Relaxed structures: K2HfTaO6

In K2HfTaO6, every Hf atom was replaced by Ti, Zr or Sn. Each began in the structure of K2HfTaO6, and the atoms and the lattice relaxed within its symmetry.

K2HfTaO6 (Fm-3m), relaxed in LDA (Quantum ESPRESSO):
{"group": "Fm-3m", "cell": {"a": 8.05}, "sites": [["Hf", "4a", 0, 0, 0], ["K", "8c", 0.25, 0.25, 0.25], ["O", "24e", 0, 0, 0.2551], ["Ta", "4b", 0, 0, 0.5]]}

K2HfTaO6 (Fm-3m), relaxed in SCAN+rVV10 (VASP):
{"group": "Fm-3m", "cell": {"a": 8.094}, "sites": [["Hf", "4a", 0, 0, 0], ["K", "8c", 0.25, 0.25, 0.25], ["O", "24e", 0, 0, 0.255], ["Ta", "4b", 0, 0, 0.5]]}

K2HfTaO6 (Fm-3m), relaxed in MS2 (VASP):
{"group": "Fm-3m", "cell": {"a": 8.124}, "sites": [["Hf", "4a", 0, 0, 0], ["K", "8c", 0.25, 0.25, 0.25], ["O", "24e", 0, 0, 0.2551], ["Ta", "4b", 0, 0, 0.5]]}

K2TiTaO6 (Fm-3m), relaxed in PBEsol (our DFT code):
{"group": "Fm-3m", "cell": {"a": 7.902}, "sites": [["K", "8c", 0.25, 0.25, 0.25], ["O", "24e", 0, 0, 0.2485], ["Ta", "4b", 0, 0, 0.5], ["Ti", "4a", 0, 0, 0]]}

K2TiTaO6 (Fm-3m), relaxed in LDA (Quantum ESPRESSO):
{"group": "Fm-3m", "cell": {"a": 7.832}, "sites": [["K", "8c", 0.25, 0.25, 0.25], ["O", "24e", 0, 0, 0.248], ["Ta", "4b", 0, 0, 0.5], ["Ti", "4a", 0, 0, 0]]}

K2TiTaO6 (Fm-3m), relaxed in SCAN+rVV10 (VASP):
{"group": "Fm-3m", "cell": {"a": 7.899}, "sites": [["K", "8c", 0.25, 0.25, 0.25], ["O", "24e", 0, 0, 0.2489], ["Ta", "4b", 0, 0, 0.5], ["Ti", "4a", 0, 0, 0]]}

K2TiTaO6 (Fm-3m), relaxed in MS2 (VASP):
{"group": "Fm-3m", "cell": {"a": 7.931}, "sites": [["K", "8c", 0.25, 0.25, 0.25], ["O", "24e", 0, 0, 0.2489], ["Ta", "4b", 0, 0, 0.5], ["Ti", "4a", 0, 0, 0]]}

K2TiTaO6 (Fm-3m), relaxed in HSE06 (our DFT code):
{"group": "Fm-3m", "cell": {"a": 7.905}, "sites": [["K", "8c", 0.25, 0.25, 0.25], ["O", "24e", 0, 0, 0.2486], ["Ta", "4b", 0, 0, 0.5], ["Ti", "4a", 0, 0, 0]]}

K2ZrTaO6 (Fm-3m), relaxed in SCAN+rVV10 (VASP):
{"group": "Fm-3m", "cell": {"a": 8.151}, "sites": [["K", "8c", 0.25, 0.25, 0.25], ["O", "24e", 0, 0, 0.2568], ["Ta", "4b", 0, 0, 0.5], ["Zr", "4a", 0, 0, 0]]}

K2ZrTaO6 (Fm-3m), relaxed in MS2 (VASP):
{"group": "Fm-3m", "cell": {"a": 8.176}, "sites": [["K", "8c", 0.25, 0.25, 0.25], ["O", "24e", 0, 0, 0.2567], ["Ta", "4b", 0, 0, 0.5], ["Zr", "4a", 0, 0, 0]]}

K2SnTaO6 (Fm-3m), relaxed in LDA (Quantum ESPRESSO):
{"group": "Fm-3m", "cell": {"a": 8.004}, "sites": [["K", "8c", 0.25, 0.25, 0.25], ["O", "24e", 0, 0, 0.2547], ["Sn", "4a", 0, 0, 0], ["Ta", "4b", 0, 0, 0.5]]}

K2SnTaO6 (Fm-3m), relaxed in SCAN+rVV10 (VASP):
{"group": "Fm-3m", "cell": {"a": 8.057}, "sites": [["K", "8c", 0.25, 0.25, 0.25], ["O", "24e", 0, 0, 0.2548], ["Sn", "4a", 0, 0, 0], ["Ta", "4b", 0, 0, 0.5]]}

K2SnTaO6 (Fm-3m), relaxed in MS2 (VASP):
{"group": "Fm-3m", "cell": {"a": 8.084}, "sites": [["K", "8c", 0.25, 0.25, 0.25], ["O", "24e", 0, 0, 0.2548], ["Sn", "4a", 0, 0, 0], ["Ta", "4b", 0, 0, 0.5]]}
